Relaxed structures: V6CoNi

In V6CoNi, a fraction x of the Co atoms was replaced by Fe. Every composition used one cell of 16 atoms with 2 of these sites, and the atoms and the lattice relaxed.

V6CoNi (Pm-3), relaxed in AM05 (VASP):
{"group": "Pm-3", "cell": {"a": 4.599}, "sites": [["Co", "1b", 0.5, 0.5, 0.5], ["Ni", "1a", 0, 0, 0], ["V", "6f", 0, 0.5, 0.2511]]}

V6CoNi (Pm-3), relaxed in revPBE (SIESTA):
{"group": "Pm-3", "cell": {"a": 4.69}, "sites": [["Co", "1b", 0.5, 0.5, 0.5], ["Ni", "1a", 0, 0, 0], ["V", "6f", 0, 0.5, 0.2511]]}

V12FeCoNi2 (Fm-3), relaxed in AM05 (VASP):
{"group": "Fm-3", "cell": {"a": 9.197}, "sites": [["Co", "4b", 0, 0, 0.5], ["Fe", "4a", 0, 0, 0], ["Ni", "8c", 0.25, 0.25, 0.25], ["V", "48h", 0, 0.1242, 0.2491]]}

V12FeCoNi2 (Fm-3), relaxed in revPBE (SIESTA):
{"group": "Fm-3", "cell": {"a": 9.38}, "sites": [["Co", "4a", 0, 0, 0], ["Fe", "4b", 0, 0, 0.5], ["Ni", "8c", 0.25, 0.25, 0.25], ["V", "48h", 0, 0.249, 0.3758]]}

V6FeNi (Pm-3), relaxed in PBEsol (Quantum ESPRESSO):
{"group": "Pm-3", "cell": {"a": 4.597}, "sites": [["Fe", "1b", 0.5, 0.5, 0.5], ["Ni", "1a", 0, 0, 0], ["V", "6f", 0, 0.5, 0.2524]]}

V6FeNi (Pm-3), relaxed in AM05 (VASP):
{"group": "Pm-3", "cell": {"a": 4.598}, "sites": [["Fe", "1b", 0.5, 0.5, 0.5], ["Ni", "1a", 0, 0, 0], ["V", "6f", 0, 0.5, 0.2522]]}

V6FeNi (Pm-3), relaxed in revPBE (SIESTA):
{"group": "Pm-3", "cell": {"a": 4.691}, "sites": [["Fe", "1b", 0.5, 0.5, 0.5], ["Ni", "1a", 0, 0, 0], ["V", "6f", 0, 0.5, 0.2521]]}
